Nb2Co4Al3 (P-3m1)

Nb2Co4Al3 was modelled from Ti2Co4Al3 (P-3m1) by replacing Ti by Nb.

We optimised the atoms and lattice with plane-wave r2SCAN in our DFT code, keeping the symmetry. For comparison we relaxed it with the hybrid HSE06 (our DFT code) and PBEsol (our DFT code).

Computing times, on virtual CPUs of a shared AMD EPYC server
Method | k-points | One run
r2SCAN (our DFT code) | 9×9×4 | 83 s on 1 CPU
PBEsol (our DFT code) | 9×9×4 | 56 s on 1 CPU
r2SCAN+rVV10 (our DFT code) | 9×9×4 | 64 s on 1 CPU
HSE06 (our DFT code) | 9×9×4 | 56 s on 12 CPUs
HSEsol (our DFT code) | 9×9×4 | 50 s on 12 CPUs
PBEsol+DMFT (w2dynamics) | 10×10×6 | not given
One run is the wall time to compute the 9-atom cell from scratch, at fixed geometry with those k-points, plus any analysis of its bands, orbitals and charges, which differs between methods. DMFT's k-points and times are for primitive cells, which can have fewer atoms, and one run covers its bands and all the iterations of its loop.

r2SCAN tends to overstate a metal's moments. HSE06 tends to make a metal's bands too wide and its moments too large, so a GGA is often nearer to measurement. The spins were started parallel, and another order may lie lower.

The crystal is trigonal (P-3m1). Its primitive cell in JSON:
{"lattice_angstrom": [[4.2214, 0.0, 0.0], [-2.1107, 3.6559, 0.0], [0.0, 0.0, 7.8308]], "species": ["Al", "Al", "Al", "Nb", "Nb", "Co", "Co", "Co", "Co"], "fractional": [[0.0, 0.0, 0.0], [0.3333, 0.6667, 0.5714], [0.6667, 0.3333, 0.4286], [0.3333, 0.6667, 0.214], [0.6667, 0.3333, 0.786], [0.0, 0.0, 0.3415], [0.0, 0.0, 0.6585], [0.3333, 0.6667, 0.8898], [0.6667, 0.3333, 0.1102]]}

Method | Formation energy (eV/atom) | Spin moment per atom (μB) | Volume per atom (Å³) | Bulk modulus (GPa)
r2SCAN | −0.365 | 0.60 | 13.43 | 176
HSE06 | n/a | 0.76 | n/a | n/a
PBEsol | −0.342 | 0.34 | 13.03 | 185

It has no band gap in r2SCAN, and the states at the Fermi level are mainly Nb d and Co d. It has none in HSE06 or HSEsol either. LDA in the program VASP disagrees on the spin moment per atom, giving 0.09 μB. r2SCAN-L in the program VASP has no result, as it failed a test of convergence. Dynamical mean-field theory (PBEsol+DMFT in w2dynamics; U = 7.3 eV and J = 0.88 eV on Co d; U = 3 eV and J = 0.48 eV on Nb d) describes the paramagnet at 600 K. Such results depend on U and J. The paramagnet is a metal whose quasiparticles are damped, so its mass enhancement is rough. It has a mass enhancement of 1.9 and no large unscreened d moment.

At 0 K, PBEsol finds no imaginary vibration at the zone centre, though the machine-learned potential SevenNet-l3i5 finds almost no stiffness against one strain.